Relaxed structures: Mg4SSe3

In Mg4SSe3, one S atom in 8 was replaced by As or Te. All runs used one cell of 64 atoms, in which the atoms and the lattice relaxed.

Mg4SSe3 (Pmn21), relaxed in HSE06:
{"group": "Pmn2_1", "cell": {"a": 8.357, "b": 7.236, "c": 6.72}, "sites": [["Mg", "2a", 0, 0.3302, 0.5185], ["Mg", "2a", 0, 0.6539, 0.0005], ["Mg", "4b", 0.2428, 0.1713, 0.0001], ["S", "2a", 0, 0.3315, 0.8846], ["Se", "2a", 0, 0.6628, 0.3847], ["Se", "4b", 0.2492, 0.8321, 0.8842]]}

As substituting for S in Mg4SSe3 (Pmn21), 1 in 8, spin-polarized, relaxed in HSE06:
64
Lattice="-8.3975 7.227 6.6734 8.3975 -7.2941 6.7465 8.3975 7.227 6.6734" pbc="T T T"
Se -2.099 2.39 2.565
Se 2.099 2.39 2.565
Mg 4.18 1.098 3.34
Mg 0 1.212 3.467
Se 4.095 1.119 5.914
S 0 1.184 5.928
Se 6.274 4.848 5.898
Se 6.29 -2.5 5.963
Se -2.08 4.815 5.954
Se 2.08 4.815 5.954
Mg 6.199 2.375 6.624
Mg 6.347 -4.947 6.729
Mg -1.999 2.357 6.722
Mg 1.999 2.357 6.722
Mg 0 6.143 6.697
Mg 4.207 -1.284 6.836
Mg -4.18 6.008 6.809
Mg 4.18 6.008 6.809
Mg 8.398 -1.319 6.858
Se 6.29 2.364 9.236
Se 10.505 2.364 9.236
Se -2.159 9.669 9.209
Se 2.159 9.669 9.209
S 4.216 -1.261 9.298
Se -2.095 2.378 9.3
Se 2.095 2.378 9.3
S -4.19 5.985 9.268
S 4.19 5.985 9.268
Se 8.398 6.021 9.259
Se 0 6.116 9.312
Se 8.398 -1.286 9.419
Mg 4.203 1.085 10.045
Mg 6.235 4.822 10.022
Mg 10.56 4.822 10.022
Mg 4.218 8.325 10.013
Mg 0 8.606 10.036
Mg 6.217 -2.456 10.119
Mg 10.578 -2.456 10.119
Mg 8.398 1.182 10.14
Mg -2.143 4.85 10.059
Mg 2.143 4.85 10.059
Mg 0 1.184 10.192
Se 4.216 1.109 12.629
Se 12.579 1.109 12.629
S 8.398 1.177 12.623
Se 2.108 4.727 12.637
Se 6.306 4.79 12.605
Se 10.489 4.79 12.605
Se 4.302 8.346 12.587
Se 2.124 12.075 12.571
S 0 1.13 12.651
As 0 8.343 12.712
Mg 2.198 9.602 13.297
Mg 2.05 2.28 13.403
Mg 6.356 2.339 13.371
Mg 10.439 2.339 13.371
Mg 8.398 6.075 13.377
Mg 0 13.309 13.35
Mg 4.191 5.943 13.51
S 4.181 5.966 15.971
Se 8.398 6 15.964
Mg 6.224 4.831 16.739
Mg 10.571 4.831 16.739
Mg 4.194 8.312 16.719

As substituting for S in Mg4SSe3 (Pmn21), 1 in 8, spin-polarized, relaxed in PBEsol:
64
Lattice="-8.3854 7.211 6.627 8.3854 -7.29 6.7126 8.3854 7.211 6.627" pbc="T T T"
Se -2.098 2.383 2.55
Se 2.098 2.383 2.55
Mg 4.175 1.094 3.316
Mg 0 1.21 3.441
Se 6.283 -2.505 5.932
Se 4.086 1.111 5.884
S 0 1.177 5.895
Se -2.073 4.803 5.926
Se 2.073 4.803 5.926
Se 6.265 4.836 5.859
Mg 6.201 2.361 6.56
Mg 0 6.14 6.649
Mg 6.336 -4.949 6.686
Mg -1.995 2.349 6.681
Mg 1.995 2.349 6.681
Mg 4.204 -1.289 6.792
Mg 8.385 -1.326 6.821
Mg -4.173 5.994 6.76
Mg 4.173 5.994 6.76
S 4.213 -1.267 9.246
Se 6.283 2.352 9.171
Se 10.488 2.352 9.171
S -4.183 5.966 9.212
S 4.183 5.966 9.212
Se 8.385 6.004 9.202
Se -2.156 9.647 9.151
Se 2.156 9.647 9.151
Se -2.092 2.369 9.251
Se 2.092 2.369 9.251
Se 0 6.112 9.264
Se 8.385 -1.301 9.38
Mg 6.227 4.807 9.949
Mg 10.544 4.807 9.949
Mg 4.211 8.305 9.943
Mg 4.199 1.077 9.975
Mg -2.136 4.839 9.989
Mg 2.136 4.839 9.989
Mg 0 8.601 10.01
Mg 6.205 -2.465 10.062
Mg 10.566 -2.465 10.062
Mg 0 1.171 10.128
Mg 8.385 1.169 10.064
S 8.385 1.168 12.541
Se 6.295 4.77 12.526
Se 10.475 4.77 12.526
Se 4.3 8.322 12.51
Se 2.121 12.047 12.486
S 0 1.114 12.58
Se 4.215 1.096 12.553
Se 12.556 1.096 12.553
Se 2.103 4.706 12.559
As 0 8.31 12.642
Mg 2.185 9.572 13.187
Mg 2.05 2.262 13.313
Mg 6.35 2.325 13.287
Mg 10.421 2.325 13.287
Mg 8.385 6.055 13.282
Mg 0 13.277 13.254
Mg 4.181 5.922 13.419
S 4.172 5.944 15.873
Se 8.385 5.975 15.863
Mg 6.214 4.812 16.627
Mg 10.556 4.812 16.627
Mg 4.186 8.288 16.602

As substituting for S in Mg4SSe3 (Pmn21), 1 in 8, spin-polarized, relaxed in r2SCAN:
64
Lattice="-8.3864 7.2141 6.6745 8.3864 -7.2842 6.751 8.3864 7.2141 6.6745" pbc="T T T"
Se -2.096 2.385 2.565
Se 2.096 2.385 2.565
Mg 4.176 1.099 3.343
Mg 0 1.209 3.468
Se 4.089 1.117 5.915
S 0 1.181 5.93
Se 6.265 4.834 5.898
Se 6.283 -2.495 5.967
Se -2.077 4.807 5.954
Se 2.077 4.807 5.954
Mg 6.194 2.363 6.63
Mg 6.338 -4.94 6.736
Mg -1.998 2.354 6.726
Mg 1.998 2.354 6.726
Mg 0 6.132 6.701
Mg 4.2 -1.283 6.838
Mg -4.176 5.997 6.81
Mg 4.176 5.997 6.81
Mg 8.386 -1.311 6.864
Se 6.282 2.358 9.239
Se 10.491 2.358 9.239
Se -2.155 9.651 9.207
Se 2.155 9.651 9.207
S 4.21 -1.261 9.3
Se -2.092 2.373 9.301
Se 2.092 2.373 9.301
S -4.184 5.974 9.269
S 4.184 5.974 9.269
Se 8.386 6.01 9.258
Se 0 6.105 9.315
Se 8.386 -1.286 9.422
Mg 6.229 4.813 10.026
Mg 10.544 4.813 10.026
Mg 4.211 8.314 10.018
Mg 6.21 -2.455 10.125
Mg 10.562 -2.455 10.125
Mg 4.196 1.083 10.051
Mg 8.386 1.178 10.144
Mg -2.139 4.84 10.066
Mg 2.139 4.84 10.066
Mg 0 8.594 10.052
Mg 0 1.179 10.195
Se 4.209 1.104 12.631
Se 12.563 1.104 12.631
S 8.386 1.172 12.625
Se 2.104 4.719 12.642
Se 6.298 4.778 12.606
Se 10.475 4.778 12.606
Se 4.297 8.331 12.59
Se 2.121 12.048 12.573
S 0 1.124 12.654
As 0 8.327 12.702
Mg 2.192 9.577 13.304
Mg 2.048 2.275 13.411
Mg 6.345 2.332 13.378
Mg 10.427 2.332 13.378
Mg 8.386 6.06 13.384
Mg 0 13.281 13.353
Mg 4.187 5.931 13.512
S 4.176 5.953 15.974
Se 8.386 5.986 15.968
Mg 6.217 4.817 16.747
Mg 10.556 4.817 16.747
Mg 4.19 8.297 16.725

Te substituting for S in Mg4SSe3 (Pmn21), 1 in 8, relaxed in HSE06:
64
Lattice="-8.3891 7.266 6.7509 8.3891 -7.2654 6.7502 8.3891 7.266 6.7509" pbc="T T T"
Se -2.102 2.399 2.596
Se 2.102 2.399 2.596
Mg 0 1.226 3.501
Se 6.264 -2.482 5.966
S 0 1.218 5.966
Se 4.133 1.18 5.971
Se -2.102 4.837 5.974
Se 2.102 4.837 5.974
Se 6.259 4.915 5.965
Mg 0 6.137 6.686
Mg 6.338 -4.924 6.761
Mg -2.004 2.384 6.765
Mg 2.004 2.384 6.765
Mg 6.148 2.51 6.846
Mg 8.389 6.135 6.759
Mg 8.389 -1.362 6.853
Mg 4.206 -1.232 6.882
Mg -4.164 6.059 6.896
Mg 4.164 6.059 6.896
S 4.202 -1.223 9.345
Se -2.093 2.407 9.35
Se 2.093 2.407 9.35
Se 0 6.041 9.267
Se 8.389 6.079 9.346
Se -2.143 9.71 9.265
Se 2.143 9.71 9.265
Se 8.389 -1.225 9.422
Se 6.248 2.444 9.415
Se 10.531 2.444 9.415
S -4.177 6.051 9.361
S 4.177 6.051 9.361
Mg 0 8.504 9.975
Mg 6.211 -2.413 10.146
Mg 10.567 -2.413 10.146
Mg 4.172 1.109 10.142
Mg -2.145 4.872 10.125
Mg 2.145 4.872 10.125
Mg -4.184 8.395 10.13
Mg 4.184 8.395 10.13
Mg 8.389 1.24 10.207
Mg 6.221 4.915 10.151
Mg 10.557 4.915 10.151
Mg 0 1.228 10.268
S 0 1.21 12.733
Se 4.205 1.177 12.717
S 8.389 1.231 12.691
Se 12.573 1.177 12.717
Se 2.125 4.784 12.717
Se 6.301 4.889 12.726
Se 10.477 4.889 12.726
Se 4.256 8.446 12.722
Te 0 8.486 12.716
Se 2.13 12.181 12.715
Mg 6.347 2.415 13.436
Mg 10.431 2.415 13.436
Mg 2.051 2.342 13.512
Mg 8.389 6.16 13.526
Mg 4.184 6.034 13.633
Mg 2.241 9.776 13.597
S 4.187 6.043 16.096
Se 8.389 6.081 16.115
Mg 6.225 4.879 16.871
Mg 10.553 4.879 16.871
Mg 4.217 8.375 16.893

Te substituting for S in Mg4SSe3 (Pmn21), 1 in 8, relaxed in PBEsol:
64
Lattice="-8.3741 7.2532 6.7197 8.3741 -7.2526 6.7191 8.3741 7.2532 6.7197" pbc="T T T"
Se -2.1 2.394 2.587
Se 2.1 2.394 2.587
Mg 0 1.222 3.481
Se 6.253 -2.48 5.939
S 0 1.216 5.94
Se 4.126 1.178 5.945
Se 6.248 4.908 5.937
Se -2.1 4.825 5.95
Se 2.1 4.825 5.95
Mg 0 6.126 6.643
Mg 6.326 -4.917 6.728
Mg -2.001 2.379 6.732
Mg 2.001 2.379 6.732
Mg 8.374 6.123 6.723
Mg 8.374 -1.364 6.824
Mg 4.201 -1.23 6.848
Mg 6.135 2.508 6.816
Mg -4.156 6.048 6.865
Mg 4.156 6.048 6.865
Se 0 6.029 9.22
Se -2.14 9.694 9.219
Se 2.14 9.694 9.219
S 4.195 -1.222 9.304
Se -2.089 2.404 9.309
Se 2.089 2.404 9.309
S -4.168 6.041 9.323
S 4.168 6.041 9.323
Se 8.374 6.066 9.303
Se 8.374 -1.225 9.389
Se 6.234 2.443 9.38
Se 10.514 2.443 9.38
Mg 0 8.49 9.921
Mg 6.198 -2.411 10.098
Mg 10.55 -2.411 10.098
Mg 4.162 1.105 10.093
Mg -2.138 4.865 10.075
Mg 2.138 4.865 10.075
Mg 6.211 4.91 10.104
Mg 10.538 4.91 10.104
Mg -4.174 8.38 10.081
Mg 4.174 8.38 10.081
Mg 0 1.227 10.221
Mg 8.374 1.238 10.152
S 8.374 1.23 12.63
S 0 1.208 12.678
Se 4.198 1.174 12.661
Se 12.55 1.174 12.661
Se 2.121 4.773 12.658
Se 6.29 4.884 12.672
Se 10.458 4.884 12.672
Se 4.248 8.431 12.665
Te 0 8.47 12.661
Se 2.126 12.161 12.657
Mg 2.048 2.336 13.448
Mg 6.336 2.413 13.364
Mg 10.412 2.413 13.364
Mg 8.374 6.151 13.467
Mg 2.239 9.761 13.536
Mg 4.173 6.023 13.568
S 4.179 6.031 16.024
Se 8.374 6.071 16.047
Mg 6.214 4.869 16.789
Mg 10.534 4.869 16.789
Mg 4.212 8.359 16.813

Te substituting for S in Mg4SSe3 (Pmn21), 1 in 8, relaxed in r2SCAN:
64
Lattice="-8.379 7.2573 6.7529 8.379 -7.2568 6.7523 8.379 7.2573 6.7529" pbc="T T T"
Se -2.099 2.396 2.595
Se 2.099 2.396 2.595
Mg 0 1.223 3.501
Se 6.256 -2.481 5.966
S 0 1.217 5.967
Se 4.128 1.18 5.971
Se -2.1 4.831 5.974
Se 2.1 4.831 5.974
Se 6.251 4.91 5.965
Mg 0 6.127 6.69
Mg 6.329 -4.919 6.765
Mg -2.003 2.382 6.769
Mg 2.003 2.382 6.769
Mg 6.139 2.508 6.85
Mg 8.379 6.125 6.762
Mg 8.379 -1.363 6.856
Mg 4.201 -1.23 6.882
Mg -4.158 6.052 6.897
Mg 4.158 6.052 6.897
S 4.198 -1.221 9.346
Se 0 6.033 9.269
Se 8.379 6.071 9.346
Se -2.14 9.698 9.267
Se 2.14 9.698 9.267
Se 8.379 -1.224 9.423
Se -2.09 2.404 9.351
Se 2.09 2.404 9.351
Se 6.24 2.442 9.416
Se 10.518 2.442 9.416
S -4.172 6.044 9.363
S 4.172 6.044 9.363
Mg 0 8.494 9.977
Mg 4.167 1.11 10.147
Mg 12.591 1.11 10.147
Mg -2.14 4.865 10.131
Mg 2.14 4.865 10.131
Mg -4.179 8.387 10.136
Mg 4.179 8.387 10.136
Mg 6.206 -2.411 10.151
Mg 10.552 -2.411 10.151
Mg 8.379 1.238 10.21
Mg 6.216 4.908 10.156
Mg 10.542 4.908 10.156
Mg 0 1.226 10.27
S 0 1.208 12.735
Se 4.201 1.176 12.72
S 8.379 1.23 12.694
Se 12.557 1.176 12.72
Se 2.123 4.777 12.719
Se 6.293 4.883 12.729
Se 10.464 4.883 12.729
Se 4.251 8.437 12.724
Te 0 8.476 12.718
Se 2.128 12.167 12.718
Mg 6.338 2.413 13.443
Mg 10.42 2.413 13.443
Mg 2.05 2.339 13.518
Mg 8.379 6.15 13.533
Mg 4.178 6.027 13.635
Mg 2.24 9.765 13.603
S 4.181 6.036 16.099
Se 8.379 6.074 16.119
Mg 6.218 4.873 16.878
Mg 10.539 4.873 16.878
